Computed properties of Cd2Al5 (I4/mmm)

The starting structure is that of Al (Fm-3m), with 2/7 of the Al replaced by Cd in one ordered arrangement.

The geometry is from PBEsol (VASP, 450 eV cutoff) under symmetry constraints. Values from the machine-learned potential PET-OMat-S follow a separate relaxation.

Computing times, on virtual CPUs of a shared server
Method | k-points | One run
PBEsol (VASP) | 13×13×13 | 4.7 min on 1 CPU
PET-OMat-S | n/a | under 1 s on 1 CPU
One run is the wall time to compute the 7-atom cell from scratch, at fixed geometry with those k-points, plus any analysis of its bands, orbitals and charges, which differs between methods.

The density of states is a broadened average over interpolated bands, and can be 20% or more from the value at the Fermi level itself. PBEsol: This metal's phonons change too much with the k-mesh or smearing to give.

Property | PBEsol | PET-OMat-S
Formation energy (eV/atom) | 0.081 | 0.101
Volume per atom (Å³) | 17.91 | 18.63
Bulk modulus (GPa) | 72 | n/a
Density of states at E_F (states/eV per atom) | 0.37 | n/a

It has no band gap in PBEsol.

At 0 K, PBEsol finds no imaginary vibration at the zone centre, though PET-OMat-S finds almost no stiffness against one strain. In PBEsol it is unstable against its elements.

data_Cd2Al5
_symmetry_space_group_name_H-M 'I4/mmm'
_symmetry_Int_Tables_number 139
_cell_length_a 2.941
_cell_length_b 2.941
_cell_length_c 28.989
_cell_angle_alpha 90
_cell_angle_beta 90
_cell_angle_gamma 90
loop_
_atom_site_label
_atom_site_fract_x
_atom_site_fract_y
_atom_site_fract_z
Al1 0 0 0.3493
Al2 0 0 0.5
Al3 0 0 0.2173
Cd1 0 0 0.0753